Relaxed structures: V5S4

In V5S4, one S atom in 12 was replaced by N, Se or Te. All runs used one cell of 27 atoms, in which the atoms and the lattice relaxed.

N substituting for S in V5S4 (I4/m), 1 in 12, relaxed in r2SCAN:
27
Lattice="4.44 -4.3867 -4.7136 -4.4821 -4.4292 -4.7136 -4.44 4.3867 -4.7136" pbc="T T T"
N -2.47 -5.028 -10.998
S -3.891 -2.01 -10.998
V -2.677 -3.438 -9.529
V -5.531 -2.677 -9.433
S -0.56 -2.441 -9.442
S -6.48 -0.588 -9.407
V -1.091 -7.063 -7.85
S -2.04 -4.974 -7.877
S -3.891 -2.011 -7.86
V -1.764 -1.094 -7.881
V -4.469 -4.417 -7.842
V 1.118 -1.711 -7.791
V -7.117 0.948 -7.754
V 2.679 -5.477 -6.285
V -2.687 -3.339 -6.285
V -5.622 -2.541 -6.285
S -0.578 -2.418 -6.285
V -0.007 -0.006 -6.285
S -2.404 0.549 -6.285
V -3.357 2.651 -6.285
V 1.118 -1.711 -4.778
V -4.469 -4.417 -4.728
S 2.049 -3.82 -4.719
S -3.891 -2.011 -4.709
V -1.764 -1.094 -4.689
S -0.56 -2.441 -3.128
S -2.391 0.567 -3.137

N substituting for S in V5S4 (I4/m), 1 in 12, relaxed in PBEsol:
27
Lattice="4.4053 -4.3553 -4.6395 -4.4443 -4.3946 -4.6395 -4.4053 4.3553 -4.6395" pbc="T T T"
N -2.447 -4.97 -10.826
S -3.875 -1.987 -10.826
V -2.645 -3.398 -9.373
V -5.499 -2.643 -9.284
S -0.535 -2.431 -9.291
S -6.415 -0.561 -9.264
V -1.76 -1.095 -7.757
V -1.093 -6.998 -7.728
S -2.01 -4.917 -7.747
V -4.431 -4.38 -7.718
S -3.874 -1.989 -7.741
V 1.115 -1.708 -7.681
V -7.05 0.957 -7.639
V 2.648 -5.447 -6.186
V -2.652 -3.303 -6.186
V -5.58 -2.516 -6.186
S -0.552 -2.408 -6.186
V -0.008 -0.008 -6.186
S -2.394 0.525 -6.186
V -3.318 2.621 -6.186
V -4.431 -4.38 -4.654
V 1.115 -1.708 -4.691
S 2.023 -3.809 -4.645
S -3.874 -1.989 -4.631
V -1.76 -1.095 -4.615
S -0.535 -2.431 -3.081
S -2.382 0.546 -3.087

Se substituting for S in V5S4 (I4/m), 1 in 12, relaxed in r2SCAN:
27
Lattice="4.4682 -4.5066 -4.7724 -4.4511 -4.4895 -4.7724 -4.4682 4.5066 -4.7724" pbc="T T T"
Se -1.89 -5.03 -11.136
V -4.447 -4.489 -11.136
S -3.879 -2.07 -11.136
S -6.504 -0.574 -9.553
V -2.682 -3.387 -9.497
V -5.534 -2.697 -9.54
S -0.582 -2.413 -9.536
V -0.006 -0.004 -9.54
V -1.066 -7.204 -7.959
S -3.882 -2.061 -7.95
V 1.069 -1.804 -7.965
V -7.15 1.12 -8.002
S -2.036 -5.081 -7.945
V -1.786 -1.067 -7.939
V 2.683 -5.578 -6.363
V -2.676 -3.423 -6.363
V -5.501 -2.771 -6.363
S -0.567 -2.428 -6.363
S -2.43 0.591 -6.363
V -3.4 2.704 -6.363
S 2.03 -3.928 -4.766
S -3.882 -2.061 -4.776
V 1.069 -1.804 -4.761
V -1.786 -1.067 -4.788
S -0.582 -2.413 -3.191
V -0.006 -0.004 -3.186
S -2.438 0.579 -3.187

Se substituting for S in V5S4 (I4/m), 1 in 12, relaxed in PBEsol:
27
Lattice="4.4317 -4.4708 -4.6907 -4.4151 -4.4542 -4.6907 -4.4317 4.4708 -4.6907" pbc="T T T"
Se -1.856 -4.97 -10.945
V -4.41 -4.453 -10.945
S -3.869 -2.044 -10.945
V -5.501 -2.664 -9.377
S -0.558 -2.403 -9.373
S -6.443 -0.55 -9.39
V -0.006 -0.005 -9.377
V -2.65 -3.348 -9.335
V -7.082 1.123 -7.865
V -1.07 -7.135 -7.823
S -2.012 -5.021 -7.81
S -3.871 -2.037 -7.813
V 1.074 -1.801 -7.825
V -1.784 -1.07 -7.803
V 2.648 -5.547 -6.254
V -2.64 -3.384 -6.254
V -5.471 -2.737 -6.254
S -0.544 -2.417 -6.254
S -2.419 0.566 -6.254
V -3.361 2.67 -6.254
S 2.004 -3.917 -4.685
S -3.871 -2.037 -4.695
V 1.074 -1.801 -4.684
V -1.784 -1.07 -4.705
S -0.558 -2.403 -3.136
V -0.006 -0.005 -3.132
S -2.428 0.554 -3.133

Te substituting for S in V5S4 (I4/m), 1 in 12, relaxed in r2SCAN:
27
Lattice="4.4712 -4.5774 -4.8029 -4.4276 -4.5339 -4.8029 -4.4712 4.5774 -4.8029" pbc="T T T"
Te -1.663 -5.04 -11.207
V -4.421 -4.531 -11.207
S -3.862 -2.108 -11.207
V -5.527 -2.725 -9.599
S -0.591 -2.393 -9.585
S -6.499 -0.573 -9.627
V -0.014 -0.009 -9.584
V -2.677 -3.394 -9.521
V -7.148 1.184 -8.09
V -1.056 -7.303 -8.012
S -2.027 -5.15 -7.984
S -3.865 -2.109 -7.999
V 1.07 -1.836 -8.021
V -1.79 -1.061 -7.969
V 2.686 -5.648 -6.404
V -2.664 -3.472 -6.404
V -5.463 -2.893 -6.404
S -0.563 -2.435 -6.404
S -2.441 0.617 -6.404
V -3.407 2.752 -6.404
S 2.013 -3.99 -4.788
S -3.865 -2.109 -4.809
V 1.07 -1.836 -4.787
V -1.79 -1.061 -4.839
S -0.591 -2.393 -3.223
V -0.014 -0.009 -3.223
S -2.458 0.587 -3.217

Te substituting for S in V5S4 (I4/m), 1 in 12, relaxed in PBEsol:
27
Lattice="4.4313 -4.5402 -4.7183 -4.3903 -4.4993 -4.7183 -4.4313 4.5402 -4.7183" pbc="T T T"
Te -1.615 -4.976 -11.009
V -4.38 -4.495 -11.009
S -3.852 -2.087 -11.009
S -6.434 -0.548 -9.456
V -5.493 -2.693 -9.429
S -0.567 -2.383 -9.417
V -0.015 -0.011 -9.418
V -2.645 -3.355 -9.349
V -7.076 1.185 -7.951
V -1.062 -7.233 -7.872
S -3.855 -2.085 -7.856
V 1.077 -1.83 -7.872
S -2.003 -5.089 -7.845
V -1.791 -1.065 -7.83
V 2.644 -5.62 -6.291
V -2.626 -3.434 -6.291
V -5.435 -2.857 -6.291
S -0.539 -2.424 -6.291
S -2.43 0.591 -6.291
V -3.363 2.714 -6.291
V -1.791 -1.065 -4.752
S 1.985 -3.98 -4.705
S -3.855 -2.085 -4.726
V 1.077 -1.83 -4.711
S -0.567 -2.383 -3.166
V -0.015 -0.011 -3.164
S -2.446 0.56 -3.159
